Relaxed structures from a DFT study of Rh on Ge's site in GeTe (R3m)

They can include metastable forms and reference structures, such as a clean host or a free molecule. Learned potentials proposed many of the starting structures, and made any amorphous part.

A periodic cell (Ge49RhTe50, atomic moments summing to 0.7 μB), relaxed in r2SCAN+rVV10:
100
Lattice="10.4285 -6.0209 -7.205 0 12.0418 -7.205 10.4285 6.0209 7.205" pbc="T T T"
Ge 10.433 3.605 -10.883
Ge 8.363 7.162 -10.884
Ge 12.509 7.163 -10.883
Te 10.431 -1.159 -9.396
Te 8.349 2.473 -9.388
Te 12.512 2.472 -9.391
Te 6.267 6.073 -9.39
Te 10.431 6.081 -9.385
Te 14.599 6.075 -9.39
Te 4.173 9.689 -9.388
Te 8.345 9.657 -9.389
Te 12.527 9.662 -9.392
Te 16.694 9.688 -9.389
Ge 10.437 1.142 -7.265
Ge 8.346 4.766 -7.255
Ge 12.525 4.764 -7.253
Ge 6.251 8.387 -7.255
Ge 14.622 8.389 -7.257
Ge 4.149 11.985 -7.253
Ge 16.721 11.987 -7.258
Ge 10.44 8.398 -7.233
Ge 8.338 11.979 -7.241
Ge 12.533 11.98 -7.241
Te 10.431 -3.65 -5.899
Te 1.894 10.981 -5.924
Te 18.965 10.979 -5.926
Te 8.349 0.044 -5.782
Te 12.519 0.044 -5.783
Te 6.234 3.653 -5.772
Te 10.429 3.655 -5.784
Te 14.636 3.65 -5.768
Te 4.143 7.298 -5.797
Te 8.339 7.277 -5.778
Te 12.53 7.278 -5.777
Te 16.719 7.298 -5.799
Te 6.224 10.885 -5.773
Te 14.64 10.888 -5.775
Te 10.432 10.903 -5.749
Ge 10.44 -1.3 -3.676
Ge 14.61 -1.273 -3.652
Ge 2.084 5.976 -3.656
Ge 10.435 5.977 -3.662
Ge 18.789 5.978 -3.655
Ge 12.524 9.612 -3.65
Ge 16.707 9.607 -3.651
Ge 6.261 13.199 -3.655
Ge 14.614 13.201 -3.657
Ge 6.27 -1.272 -3.649
Ge 4.165 2.34 -3.591
Ge 16.699 2.346 -3.591
Ge 8.345 2.353 -3.639
Ge 12.521 2.359 -3.64
Ge 6.258 5.97 -3.648
Ge 14.617 5.975 -3.646
Ge 4.17 9.603 -3.648
Ge 8.355 9.608 -3.649
Ge 10.438 13.243 -3.616
Te 10.431 1.23 -2.199
Te 6.248 1.252 -2.159
Te 14.611 1.254 -2.164
Te 4.164 4.858 -2.178
Te 8.343 4.869 -2.188
Te 12.522 4.872 -2.188
Te 16.701 4.859 -2.177
Te 6.246 8.488 -2.176
Te 10.436 8.488 -2.189
Te 14.625 8.491 -2.176
Te 8.347 12.11 -2.176
Te 12.522 12.113 -2.176
Te 1.936 1.16 -2.086
Te 18.94 1.159 -2.072
Te 10.433 15.807 -2.122
Ge 10.437 3.53 -0.067
Ge 14.621 3.56 -0.051
Ge 10.438 10.787 -0.05
Ge 8.374 14.428 -0.051
Ge 12.496 14.43 -0.053
Ge 2.082 3.589 -0.03
Ge 6.255 3.557 -0.047
Ge 18.791 3.589 -0.033
Ge 4.186 7.18 -0.045
Ge 8.352 7.17 -0.047
Ge 12.521 7.169 -0.045
Ge 16.69 7.182 -0.044
Ge 6.283 10.793 -0.05
Ge 14.594 10.792 -0.05
Te 8.342 2.449 1.411
Te 12.527 2.448 1.41
Te 4.167 2.462 1.429
Te 16.698 2.463 1.426
Te 6.27 6.072 1.432
Te 10.432 6.057 1.413
Te 14.595 6.076 1.435
Te 8.355 9.673 1.432
Te 12.51 9.671 1.434
Te 10.432 13.301 1.429
Ge 8.361 4.761 3.538
Ge 12.516 4.757 3.534
Ge 10.436 8.358 3.519
Rh 10.43 6.084 6.965

A periodic cell (Ge49RhTe50, atomic moments summing to 0.7 μB), relaxed in r2SCAN+rVV10:
100
Lattice="10.4285 -6.0209 -7.205 0 12.0418 -7.205 10.4285 6.0209 7.205" pbc="T T T"
Ge 10.434 3.632 -10.877
Ge 8.377 7.215 -10.882
Ge 12.492 7.216 -10.88
Te 10.436 -1.211 -9.388
Te 8.359 2.411 -9.384
Te 12.512 2.411 -9.385
Te 6.277 6.023 -9.39
Te 10.434 6.022 -9.383
Te 14.594 6.024 -9.388
Te 4.179 9.638 -9.398
Te 8.358 9.624 -9.392
Te 12.513 9.622 -9.39
Te 16.691 9.637 -9.396
Ge 10.437 1.192 -7.252
Ge 6.243 8.44 -7.253
Ge 14.624 8.436 -7.251
Ge 8.337 4.817 -7.233
Ge 12.535 4.815 -7.233
Ge 10.433 8.443 -7.236
Te 1.924 10.947 -5.954
Te 10.439 -3.768 -5.925
Te 18.918 10.928 -5.926
Te 8.351 -0.017 -5.787
Te 12.521 -0.019 -5.789
Te 6.237 3.602 -5.758
Te 10.437 3.602 -5.785
Te 14.64 3.599 -5.754
Te 4.151 7.247 -5.79
Te 8.335 7.227 -5.784
Te 12.532 7.224 -5.785
Te 16.715 7.243 -5.787
Te 6.237 10.846 -5.795
Te 14.631 10.843 -5.791
Te 10.435 10.861 -5.761
Ge 6.271 -1.218 -3.653
Ge 10.436 -1.23 -3.667
Ge 10.433 6.031 -3.653
Ge 4.159 9.646 -3.657
Ge 16.717 9.648 -3.665
Ge 14.599 -1.217 -3.65
Ge 4.154 2.399 -3.602
Ge 8.343 2.414 -3.641
Ge 12.524 2.414 -3.641
Ge 16.711 2.403 -3.593
Ge 2.081 6.022 -3.642
Ge 6.251 6.026 -3.647
Ge 14.615 6.028 -3.643
Ge 18.789 6.022 -3.642
Ge 8.343 9.651 -3.646
Ge 12.527 9.652 -3.646
Ge 6.251 13.25 -3.645
Ge 14.621 13.25 -3.646
Ge 10.435 13.294 -3.605
Te 6.251 1.201 -2.182
Te 10.435 1.181 -2.196
Te 14.62 1.202 -2.181
Te 4.171 4.807 -2.177
Te 8.341 4.821 -2.192
Te 12.527 4.818 -2.191
Te 16.701 4.807 -2.174
Te 6.234 8.443 -2.197
Te 10.434 8.442 -2.194
Te 14.633 8.446 -2.198
Te 8.355 12.056 -2.182
Te 12.515 12.058 -2.182
Te 1.948 1.112 -2.087
Te 18.935 1.109 -2.077
Te 10.44 15.824 -2.09
Ge 10.434 3.598 -0.052
Ge 12.522 7.236 -0.051
Ge 4.162 0.004 -0.046
Ge 8.346 0.005 -0.042
Ge 12.523 0.004 -0.04
Ge 16.708 -0.002 -0.041
Ge 2.086 3.612 -0.04
Ge 6.259 3.609 -0.04
Ge 14.611 3.61 -0.04
Ge 18.788 3.612 -0.038
Ge 4.186 7.224 -0.034
Ge 8.349 7.23 -0.047
Ge 16.682 7.227 -0.033
Ge 6.277 10.847 -0.038
Ge 14.594 10.847 -0.038
Ge 10.434 10.852 -0.042
Ge 8.359 14.479 -0.043
Ge 12.506 14.481 -0.048
Te 4.176 2.406 1.419
Te 8.354 2.411 1.42
Te 12.517 2.412 1.42
Te 16.695 2.406 1.417
Te 6.274 6.013 1.423
Te 10.436 6.019 1.402
Te 14.591 6.015 1.422
Te 8.358 9.631 1.419
Te 12.513 9.631 1.421
Te 10.435 13.247 1.415
Ge 8.354 4.818 3.545
Ge 12.523 4.82 3.54
Ge 10.438 8.42 3.546
Rh 10.42 6.03 6.95

A periodic cell (Ge49RhTe50, charge -3), relaxed in r2SCAN+rVV10:
100
Lattice="10.4285 -6.0209 -7.205 0 12.0418 -7.205 10.4285 6.0209 7.205" pbc="T T T"
Ge 10.383 3.607 -10.875
Ge 8.322 7.192 -10.876
Ge 12.498 7.213 -10.913
Te 14.604 6.015 -9.467
Te 12.509 9.638 -9.474
Te 10.394 -1.22 -9.423
Te 8.313 2.39 -9.415
Te 12.499 2.405 -9.424
Te 6.23 6.005 -9.419
Te 10.355 5.978 -9.37
Te 4.135 9.618 -9.425
Te 8.329 9.623 -9.43
Te 16.694 9.642 -9.398
Ge 10.432 1.19 -7.26
Ge 8.359 4.828 -7.326
Ge 12.498 4.8 -7.298
Ge 6.241 8.445 -7.261
Ge 10.407 8.422 -7.297
Ge 14.587 8.422 -7.306
Ge 12.416 -2.466 -7.219
Ge 18.737 8.478 -7.229
Ge 4.071 11.982 -7.224
Ge 16.717 11.993 -7.223
Te 10.259 -3.601 -5.787
Te 8.321 0.023 -5.809
Te 12.519 -0.006 -5.771
Te 6.245 3.614 -5.796
Te 10.424 3.618 -5.82
Te 14.586 3.618 -5.823
Te 4.175 7.2 -5.81
Te 8.342 7.225 -5.819
Te 12.501 7.217 -5.835
Te 16.653 7.216 -5.828
Te 2.009 10.687 -5.774
Te 6.25 10.848 -5.769
Te 10.423 10.825 -5.826
Te 14.577 10.817 -5.824
Te 18.779 10.837 -5.768
Ge 10.405 -1.337 -3.823
Ge 4.045 9.68 -3.823
Ge 16.785 9.69 -3.807
Ge 6.228 -1.202 -3.658
Ge 14.588 -1.196 -3.685
Ge 4.117 2.379 -3.698
Ge 8.323 2.378 -3.66
Ge 16.701 2.394 -3.66
Ge 2.067 6.001 -3.657
Ge 6.218 6.023 -3.659
Ge 10.442 6.031 -3.684
Ge 14.594 6.045 -3.659
Ge 18.77 6.01 -3.69
Ge 8.308 9.644 -3.654
Ge 12.531 9.619 -3.664
Ge 6.255 13.243 -3.686
Ge 14.592 13.249 -3.688
Ge 10.419 13.268 -3.658
Ge 12.508 2.374 -3.648
Te 2.023 1.172 -2.266
Te 6.232 1.208 -2.186
Te 10.411 1.195 -2.209
Te 18.767 1.197 -2.2
Te 14.606 1.268 -2.162
Te 4.16 4.797 -2.186
Te 8.358 4.833 -2.233
Te 12.516 4.829 -2.208
Te 16.682 4.833 -2.212
Te 6.239 8.421 -2.204
Te 10.436 8.43 -2.208
Te 14.609 8.438 -2.206
Te 8.397 12.018 -2.158
Te 12.524 12.035 -2.213
Te 10.422 15.656 -2.198
Ge 6.345 3.671 -0.163
Ge 8.338 0 -0.084
Ge 12.489 -0.023 -0.119
Ge 10.445 3.58 -0.133
Ge 14.581 3.576 -0.095
Ge 18.713 3.64 -0.09
Ge 4.166 7.229 -0.087
Ge 12.525 7.232 -0.095
Ge 8.321 7.256 -0.134
Ge 16.64 7.252 -0.071
Ge 6.224 10.83 -0.12
Ge 10.382 10.842 -0.096
Ge 14.593 10.793 -0.071
Ge 12.502 14.394 -0.09
Rh 2.361 1.358 1.103
Te 8.383 2.414 1.369
Te 12.51 2.38 1.366
Te 16.66 2.408 1.397
Te 10.422 6.019 1.355
Te 14.588 6.019 1.403
Te 6.281 6.06 1.372
Te 8.316 9.647 1.369
Te 12.504 9.628 1.404
Te 10.412 13.23 1.399
Te 4.518 2.61 1.583
Ge 8.349 4.825 3.535
Ge 12.458 4.812 3.482
Ge 10.389 8.394 3.483

A periodic cell (Ge24RhTe25, charge -3), relaxed in r2SCAN+rVV10:
50
Lattice="0 0 -10.8076 10.4285 6.0209 -3.6025 0 -12.0418 -3.6025" pbc="T T T"
Ge 8.348 -4.814 -14.549
Te 0.171 -9.662 -12.861
Te 6.205 -6.085 -12.86
Te 8.325 -2.424 -12.856
Te 6.23 1.184 -12.859
Te 2.041 -6.1 -12.82
Te 4.122 -2.462 -12.8
Te 8.398 4.638 -12.799
Ge 0.022 -7.366 -11.092
Ge 4.297 -7.27 -11.066
Ge 8.509 -0.007 -11.105
Ge 6.412 3.624 -11.064
Ge 2.218 -3.614 -10.991
Ge 10.418 3.55 -10.951
Ge 6.314 -3.681 -10.919
Ge 4.171 -0.127 -10.882
Te 2.07 -8.484 -9.252
Te 4.161 -4.857 -9.293
Te 8.323 -4.929 -9.255
Te 2.035 -1.24 -9.319
Te 8.329 2.336 -9.289
Te 0.013 -4.875 -9.228
Te 6.241 -1.272 -9.247
Te 4.146 2.341 -9.215
Ge 4.128 -2.329 -7.653
Ge 0.186 -9.632 -7.447
Ge 6.356 -5.949 -7.421
Ge 2.18 1.158 -7.38
Ge 8.39 4.715 -7.417
Ge 2.073 -6.105 -7.309
Ge 8.443 -2.52 -7.341
Ge 6.22 1.201 -7.305
Rh 8.165 -4.707 -6.185
Te 0.039 -7.318 -5.732
Te 0.034 -0.084 -5.656
Te 6.281 3.55 -5.72
Te 10.409 3.548 -5.715
Te 4.161 -7.271 -5.627
Te 2.054 -3.695 -5.612
Te 8.28 -0.116 -5.587
Te 4.17 -0.038 -5.647
Te 5.936 -3.525 -5.547
Ge 2.224 -8.384 -3.845
Ge 4.191 -4.877 -3.767
Ge 0.134 -4.727 -3.767
Ge 2.059 -1.223 -3.761
Ge 6.361 -1.219 -3.758
Ge 4.074 2.288 -3.721
Ge 8.317 2.269 -3.747
Te 2.065 1.147 -2.092

A periodic cell (Ge24RhTe25, charge +1), relaxed in HSE06:
50
Lattice="0 0 -10.8076 10.4285 6.0209 -3.6025 0 -12.0418 -3.6025" pbc="T T T"
Ge 8.351 -4.847 -14.443
Ge 10.383 -1.191 -14.422
Te 0.027 -9.869 -13.194
Te 8.575 4.941 -13.145
Te 2.102 -6.067 -12.971
Te 6.304 1.227 -12.969
Te 6.287 -6.023 -12.94
Te 4.233 -2.418 -12.916
Te 8.364 -2.405 -12.923
Ge 2.046 -3.618 -10.864
Ge 4.136 0.002 -10.872
Ge 8.298 0.003 -10.858
Ge 4.147 -7.263 -10.834
Ge 6.16 -3.577 -10.846
Ge 10.391 -3.623 -10.829
Ge 6.271 3.616 -10.82
Ge 10.409 3.627 -10.841
Te 1.89 -1.069 -9.597
Te 0.015 -4.83 -9.364
Te 6.232 -1.173 -9.369
Te 2.115 -8.44 -9.312
Te 4.184 -4.775 -9.334
Te 4.219 2.436 -9.339
Te 8.359 2.432 -9.334
Te 8.504 -4.905 -9.226
Rh 10.424 -6.018 -7.538
Ge 6.256 -6.022 -7.264
Ge 8.325 -2.451 -7.266
Ge 8.318 4.797 -7.262
Ge 2.083 -6.008 -7.219
Ge 4.161 -2.462 -7.221
Ge 10.416 1.102 -7.241
Ge 2.08 1.198 -7.227
Ge 6.215 1.198 -7.232
Te 4.216 -7.203 -5.765
Te 6.257 -3.596 -5.762
Te 0.025 -7.17 -5.714
Te 2.101 -3.598 -5.72
Te 0.026 0.008 -5.72
Te 4.178 0.024 -5.714
Te 8.392 -0.019 -5.732
Te 6.256 3.611 -5.727
Ge 2.072 -8.466 -3.671
Ge 4.152 -4.86 -3.655
Ge 4.173 2.403 -3.676
Ge 8.342 2.397 -3.665
Ge 2.062 -1.238 -3.627
Ge 6.267 -1.217 -3.616
Te 1.985 1.139 -2.101
Te 0.01 -2.226 -2.017

A periodic cell (Ge24RhTe25, net moment 1 μB), relaxed in HSE06:
50
Lattice="0 0 -10.8076 10.4285 6.0209 -3.6025 0 -12.0418 -3.6025" pbc="T T T"
Ge 8.331 -4.847 -14.478
Ge 10.378 -1.238 -14.467
Te 0.025 -9.761 -13.105
Te 8.566 4.939 -13.131
Te 2.097 -6.033 -12.965
Te 6.267 -6.021 -12.956
Te 8.348 -2.423 -12.955
Te 6.294 1.225 -12.973
Te 4.211 -2.412 -12.931
Ge 4.145 -0.043 -10.851
Ge 8.318 -0.014 -10.861
Ge 10.401 3.605 -10.877
Ge 4.131 -7.278 -10.843
Ge 2.071 -3.612 -10.838
Ge 6.239 -3.63 -10.808
Ge 10.393 -3.631 -10.828
Ge 6.254 3.605 -10.822
Te 1.983 -1.121 -9.51
Te 0.021 -4.839 -9.369
Te 6.255 -1.196 -9.362
Te 8.352 2.406 -9.354
Te 2.088 -8.45 -9.328
Te 8.457 -4.894 -9.258
Te 4.185 -4.801 -9.337
Te 4.204 2.422 -9.344
Ge 6.267 -6.021 -7.254
Ge 4.124 -2.447 -7.257
Ge 2.055 1.181 -7.251
Ge 8.332 4.803 -7.254
Ge 2.077 -6.033 -7.241
Ge 8.344 -2.427 -7.233
Ge 6.197 1.187 -7.24
Ge 10.41 1.193 -7.206
Te 4.212 -7.214 -5.769
Te 6.254 -3.593 -5.767
Te 0.004 -0.006 -5.75
Te 0.023 -7.2 -5.726
Te 2.08 -3.611 -5.748
Te 4.16 0.004 -5.726
Te 8.369 -0.003 -5.734
Te 6.238 3.595 -5.722
Te 10.424 3.732 -5.663
Ge 4.153 -4.842 -3.656
Ge 4.187 2.411 -3.662
Ge 8.355 2.407 -3.652
Ge 2.039 -8.436 -3.644
Ge 2.057 -1.235 -3.625
Ge 6.249 -1.215 -3.639
Te 1.929 1.108 -2.034
Rh 0.019 0.007 -0.253

A periodic cell (Ge24RhTe25, charge -1), relaxed in HSE06:
50
Lattice="0 0 -10.8076 10.4285 6.0209 -3.6025 0 -12.0418 -3.6025" pbc="T T T"
Te 10.398 -3.513 -16.671
Ge 10.4 -1.285 -14.626
Ge 8.405 -4.848 -14.445
Te 2.092 -6.028 -12.986
Te 4.181 -2.43 -13.01
Te 8.346 -2.394 -13.001
Te 6.262 1.219 -13.023
Te 3.928 -9.772 -12.873
Te 6.203 -6.061 -12.899
Te 8.372 4.832 -12.877
Te 10.36 -6.058 -12.755
Ge 4.255 -7.202 -10.978
Ge 6.487 3.744 -11.018
Ge 2.036 -3.672 -10.912
Ge 6.313 -3.658 -10.876
Ge 4.125 -0.038 -10.903
Ge 8.307 0.01 -10.883
Te 2.157 -1.281 -9.467
Te 2.026 -8.463 -9.433
Te 6.258 -8.426 -9.38
Te 4.192 -4.879 -9.395
Te 0.015 -4.827 -9.382
Te 8.331 -4.795 -9.402
Te 6.258 -1.197 -9.383
Te 10.414 -1.183 -9.409
Te 8.281 2.381 -9.295
Rh 0.32 0.182 -8.157
Ge 4.088 -2.395 -7.423
Ge 6.321 1.268 -7.375
Ge 0.014 -9.613 -7.292
Ge 2.061 -6.002 -7.281
Ge 6.242 -5.99 -7.284
Ge 8.268 -2.428 -7.309
Ge 2.244 1.295 -7.266
Ge 10.42 1.275 -7.273
Ge 8.296 4.789 -7.288
Ge 0.003 -2.335 -7.241
Te 4.186 -7.23 -5.819
Te 2.099 -3.613 -5.797
Te 6.257 -3.593 -5.778
Te 4.112 -0.036 -5.833
Te 8.302 0.045 -5.793
Ge 2.028 -8.453 -3.698
Ge 4.16 -4.852 -3.679
Ge 2.11 -1.202 -3.691
Ge 6.26 -1.233 -3.681
Ge 4.119 2.377 -3.69
Ge 8.36 2.377 -3.684
Te 0.013 -2.43 -2.196
Te 2.085 1.204 -2.171

A periodic cell (Ge24RhTe25, charge -2, net moment 1 μB), relaxed in HSE06:
50
Lattice="0 0 -10.8076 10.4285 6.0209 -3.6025 0 -12.0418 -3.6025" pbc="T T T"
Te 10.416 -3.493 -16.651
Ge 10.401 -1.281 -14.588
Ge 8.414 -4.887 -14.484
Te 2.102 -6.026 -12.984
Te 4.194 -2.433 -12.99
Te 8.357 -2.405 -12.988
Te 6.264 1.213 -13.008
Te 6.206 -6.069 -12.883
Te 8.321 4.798 -12.876
Rh 0.259 -11.889 -11.78
Ge 4.24 -7.216 -10.959
Ge 6.384 3.683 -10.965
Ge 2.043 -3.657 -10.92
Ge 6.308 -3.676 -10.872
Ge 4.133 -0.026 -10.902
Ge 8.302 -0.01 -10.892
Ge 10.404 3.706 -10.88
Te 2.051 -8.443 -9.376
Te 4.197 -4.858 -9.373
Te 0.024 -4.809 -9.38
Te 8.334 -4.787 -9.389
Te 2.182 -1.278 -9.442
Te 6.266 -1.196 -9.381
Te 10.423 -1.18 -9.388
Te 4.082 2.356 -9.336
Te 8.282 2.383 -9.28
Te 10.391 5.992 -9.139
Ge 4.095 -2.403 -7.385
Ge 6.301 1.252 -7.356
Ge 0.009 -9.605 -7.303
Ge 2.054 -6.016 -7.296
Ge 6.24 -6.016 -7.282
Ge 8.288 -2.431 -7.32
Ge 2.235 1.288 -7.313
Ge 10.406 1.273 -7.268
Ge 8.312 4.796 -7.315
Te 4.186 -7.234 -5.805
Te 2.099 -3.605 -5.782
Te 6.282 -3.601 -5.777
Te 4.144 -0.032 -5.777
Te 8.325 0.032 -5.772
Te 6.269 3.617 -5.765
Ge 2.047 -8.453 -3.701
Ge 4.144 -4.85 -3.69
Ge 2.119 -1.218 -3.699
Ge 6.246 -1.241 -3.696
Ge 4.111 2.367 -3.716
Ge 8.339 2.382 -3.682
Te 0.025 -2.434 -2.183
Te 2.093 1.204 -2.177

A periodic cell (Ge24RhTe25, charge -3), relaxed in HSE06:
50
Lattice="0 0 -10.8076 10.4285 6.0209 -3.6025 0 -12.0418 -3.6025" pbc="T T T"
Te 8.35 -7.204 -16.542
Te 10.316 -3.547 -16.514
Ge 6.42 -8.317 -14.685
Ge 10.321 -1.35 -14.622
Ge 8.244 -4.882 -14.546
Rh 2.337 -10.628 -13.657
Te 10.343 -6.053 -12.963
Te 6.239 -5.997 -12.971
Te 4.106 -2.424 -13.041
Te 8.309 -2.422 -13.004
Te 2.124 -5.995 -12.909
Te 6.198 1.196 -12.947
Te 10.408 1.225 -12.936
Te 4.452 -9.468 -12.764
Ge 2.067 -10.81 -11.125
Ge 8.317 -7.225 -10.983
Ge 10.283 -3.683 -10.976
Ge 4.107 -7.3 -10.872
Ge 1.995 -3.69 -10.876
Ge 4.077 -0.079 -10.9
Ge 8.269 -0.045 -10.915
Ge 10.306 3.564 -10.943
Ge 6.222 -3.646 -10.828
Te 2.073 -8.421 -9.362
Te 8.304 -4.809 -9.376
Te 10.367 -1.236 -9.431
Te 8.342 2.401 -9.375
Te 6.262 -8.415 -9.297
Te 4.187 -4.778 -9.297
Te 2.082 -1.296 -9.329
Te 6.285 -1.166 -9.297
Ge 1.975 -6.082 -7.354
Ge 3.992 -2.417 -7.406
Ge 4.021 -9.709 -7.297
Ge 8.21 -2.413 -7.283
Ge 6.149 1.193 -7.26
Ge 6.155 -6.117 -7.234
Ge 10.372 1.209 -7.235
Te 1.952 -10.902 -5.767
Te 2.043 -3.617 -5.795
Te 4.159 0.006 -5.754
Te 10.406 3.592 -5.773
Te 4.123 -7.256 -5.737
Te 6.242 -3.616 -5.744
Te 8.372 0.016 -5.7
Ge 1.945 -1.277 -3.757
Ge 6.129 -1.238 -3.766
Ge 1.98 -8.402 -3.725
Ge 4.096 -4.831 -3.709
Ge 8.199 2.389 -3.626

A periodic cell (Ge24RhTe25, charge +1), relaxed in DD-RSH-CAM:
50
Lattice="0 0 -10.8076 10.4285 6.0209 -3.6025 0 -12.0418 -3.6025" pbc="T T T"
Ge 8.351 -4.848 -14.461
Ge 10.381 -1.189 -14.434
Te 0.029 -9.862 -13.183
Te 8.567 4.937 -13.119
Te 2.102 -6.065 -12.958
Te 6.304 1.227 -12.956
Te 6.286 -6.023 -12.928
Te 4.23 -2.414 -12.903
Te 8.364 -2.409 -12.911
Ge 4.148 -7.263 -10.851
Ge 2.046 -3.62 -10.877
Ge 6.167 -3.578 -10.863
Ge 4.139 0.002 -10.886
Ge 8.299 0 -10.875
Ge 10.409 3.628 -10.858
Ge 10.389 -3.624 -10.844
Ge 6.271 3.616 -10.832
Te 1.898 -1.07 -9.586
Te 6.234 -1.174 -9.355
Te 2.115 -8.442 -9.299
Te 0.016 -4.83 -9.348
Te 4.19 -4.777 -9.319
Te 4.219 2.436 -9.321
Te 8.359 2.431 -9.323
Te 8.5 -4.903 -9.209
Rh 10.422 -6.02 -7.521
Ge 6.257 -6.021 -7.278
Ge 8.324 -2.45 -7.278
Ge 10.418 1.108 -7.258
Ge 8.319 4.798 -7.28
Ge 2.083 -6.009 -7.234
Ge 4.162 -2.465 -7.233
Ge 2.076 1.196 -7.243
Ge 6.216 1.199 -7.249
Te 4.217 -7.203 -5.752
Te 0.027 -7.175 -5.701
Te 2.098 -3.596 -5.708
Te 6.258 -3.596 -5.746
Te 0.025 0.008 -5.707
Te 4.176 0.025 -5.701
Te 8.393 -0.013 -5.717
Te 6.26 3.613 -5.715
Ge 2.074 -8.463 -3.684
Ge 4.15 -4.858 -3.671
Ge 4.169 2.401 -3.697
Ge 8.344 2.398 -3.679
Ge 2.061 -1.239 -3.642
Ge 6.267 -1.217 -3.63
Te 1.985 1.139 -2.085
Te 0.009 -2.231 -2.001

A periodic cell (Ge24RhTe25, net moment 1 μB), relaxed in DD-RSH-CAM:
50
Lattice="0 0 -10.8076 10.4285 6.0209 -3.6025 0 -12.0418 -3.6025" pbc="T T T"
Ge 8.334 -4.848 -14.496
Ge 10.377 -1.239 -14.481
Te 0.03 -9.747 -13.09
Te 8.555 4.929 -13.102
Te 2.103 -6.035 -12.95
Te 6.296 1.222 -12.96
Te 6.268 -6.022 -12.939
Te 4.213 -2.412 -12.912
Te 8.35 -2.423 -12.938
Ge 4.131 -7.282 -10.858
Ge 2.063 -3.613 -10.854
Ge 4.145 -0.041 -10.866
Ge 8.316 -0.012 -10.88
Ge 10.402 3.608 -10.895
Ge 6.239 -3.627 -10.825
Ge 10.39 -3.625 -10.845
Ge 6.259 3.606 -10.835
Te 1.997 -1.126 -9.496
Te 0.019 -4.841 -9.353
Te 2.09 -8.45 -9.308
Te 8.458 -4.887 -9.252
Te 4.187 -4.806 -9.321
Te 6.26 -1.191 -9.348
Te 4.207 2.427 -9.329
Te 8.354 2.409 -9.335
Ge 2.073 -6.033 -7.253
Ge 6.27 -6.018 -7.273
Ge 4.123 -2.449 -7.273
Ge 8.34 -2.438 -7.252
Ge 2.052 1.179 -7.269
Ge 6.193 1.192 -7.256
Ge 8.33 4.803 -7.27
Ge 10.415 1.193 -7.222
Te 4.211 -7.212 -5.756
Te 0.022 -7.197 -5.71
Te 2.08 -3.606 -5.733
Te 6.252 -3.591 -5.75
Te 0.007 -0.007 -5.732
Te 4.16 0.004 -5.709
Te 8.368 -0.002 -5.719
Te 6.242 3.6 -5.708
Ge 2.039 -8.438 -3.663
Ge 4.151 -4.841 -3.676
Ge 6.244 -1.217 -3.652
Ge 4.173 2.4 -3.684
Ge 8.356 2.405 -3.673
Ge 2.062 -1.241 -3.643
Te 0.004 -2.285 -2.049
Te 1.933 1.107 -2.028
Rh 0.001 0.001 -0.235

A periodic cell (Ge24RhTe25, charge -1), relaxed in DD-RSH-CAM:
50
Lattice="0 0 -10.8076 10.4285 6.0209 -3.6025 0 -12.0418 -3.6025" pbc="T T T"
Te 10.396 -3.521 -16.667
Ge 10.4 -1.285 -14.64
Ge 8.394 -4.846 -14.456
Te 2.093 -6.033 -12.971
Te 4.181 -2.431 -12.998
Te 8.345 -2.396 -12.981
Te 6.261 1.224 -13.009
Te 3.951 -9.758 -12.873
Te 6.207 -6.056 -12.886
Te 8.384 4.839 -12.892
Te 10.367 -6.054 -12.743
Ge 4.25 -7.205 -10.987
Ge 6.486 3.744 -11.036
Ge 2.035 -3.673 -10.929
Ge 6.314 -3.658 -10.886
Ge 4.126 -0.034 -10.923
Ge 8.308 0.011 -10.902
Te 2.149 -1.279 -9.462
Te 2.022 -8.453 -9.408
Te 6.256 -8.428 -9.364
Te 4.186 -4.879 -9.379
Te 0.014 -4.827 -9.369
Te 8.334 -4.794 -9.385
Te 6.254 -1.193 -9.368
Te 10.413 -1.183 -9.396
Te 8.287 2.382 -9.282
Rh 0.316 0.18 -8.15
Ge 4.088 -2.395 -7.436
Ge 6.315 1.264 -7.385
Ge 0.015 -9.611 -7.304
Ge 2.064 -6.002 -7.294
Ge 6.24 -5.99 -7.307
Ge 8.267 -2.427 -7.327
Ge 0 -2.346 -7.251
Ge 2.247 1.297 -7.27
Ge 10.419 1.276 -7.284
Ge 8.297 4.789 -7.299
Te 4.189 -7.234 -5.805
Te 2.097 -3.613 -5.777
Te 6.256 -3.594 -5.765
Te 4.119 -0.044 -5.808
Te 8.299 0.04 -5.778
Ge 2.031 -8.454 -3.718
Ge 4.162 -4.852 -3.697
Ge 2.112 -1.202 -3.703
Ge 6.262 -1.231 -3.693
Ge 4.112 2.373 -3.703
Ge 8.358 2.376 -3.707
Te 0.015 -2.428 -2.179
Te 2.075 1.198 -2.151

A periodic cell (Ge24RhTe25, charge -2, net moment 1 μB), relaxed in DD-RSH-CAM:
50
Lattice="0 0 -10.8076 10.4285 6.0209 -3.6025 0 -12.0418 -3.6025" pbc="T T T"
Te 10.414 -3.494 -16.646
Ge 10.4 -1.279 -14.601
Ge 8.402 -4.884 -14.496
Te 2.103 -6.032 -12.97
Te 4.194 -2.435 -12.974
Te 8.355 -2.408 -12.969
Te 6.264 1.217 -12.993
Te 6.212 -6.062 -12.871
Te 8.326 4.801 -12.881
Rh 0.254 -11.891 -11.783
Ge 4.237 -7.219 -10.973
Ge 6.385 3.683 -10.982
Ge 2.043 -3.66 -10.94
Ge 6.31 -3.676 -10.882
Ge 4.133 -0.023 -10.923
Ge 8.302 -0.009 -10.911
Ge 10.401 3.694 -10.892
Te 2.051 -8.437 -9.354
Te 4.191 -4.858 -9.357
Te 0.024 -4.809 -9.366
Te 8.337 -4.787 -9.367
Te 2.18 -1.279 -9.437
Te 6.261 -1.192 -9.368
Te 10.421 -1.179 -9.373
Te 4.091 2.362 -9.325
Te 8.29 2.385 -9.268
Te 10.397 5.996 -9.131
Ge 4.096 -2.405 -7.397
Ge 6.298 1.251 -7.37
Ge 0.009 -9.604 -7.314
Ge 2.055 -6.017 -7.309
Ge 6.236 -6.013 -7.306
Ge 8.286 -2.429 -7.341
Ge 2.243 1.292 -7.316
Ge 10.406 1.274 -7.279
Ge 8.315 4.798 -7.325
Te 4.19 -7.235 -5.79
Te 2.095 -3.605 -5.763
Te 6.282 -3.6 -5.763
Te 4.149 -0.034 -5.755
Te 8.322 0.028 -5.756
Te 6.268 3.616 -5.75
Ge 2.05 -8.454 -3.721
Ge 4.145 -4.85 -3.709
Ge 2.12 -1.218 -3.71
Ge 6.247 -1.238 -3.709
Ge 4.106 2.364 -3.728
Ge 8.34 2.378 -3.705
Te 0.027 -2.433 -2.162
Te 2.085 1.199 -2.158
